Relaxed structures: PbSiGe2

Films of PbSiGe2 with (11-20) faces were cut to different thicknesses. Each has the bulk's composition, and bare surfaces. Indices refer to the conventional cell of the ordered crystal (R3m). On the cubic axes of the simpler crystal in which Si and Pb aren't told apart, (11-20) is of the type {110}. The in-plane lattice was held at the bulk's, and all atoms relaxed.

The (11-20) surface of PbSiGe2 (R3m), 6.3 Å film, relaxed in PBEsol (GPAW):
12
Lattice="7.3305 0.0002 0 -2.3699 6.8189 0 0 0 17.1681" pbc="T T F"
Ge 5.911 0.594 6.034
Ge 1.512 4.411 6.3
Pb -0.977 3.226 6.834
Si 1.628 6.648 7.313
Pb 7.084 0.254 8.584
Ge 2.437 1.205 8.584
Si 2.058 3.712 8.584
Ge 4.464 4.281 8.584
Si 1.628 6.648 9.855
Pb -0.977 3.226 10.334
Ge 1.512 4.411 10.868
Ge 5.911 0.594 11.134
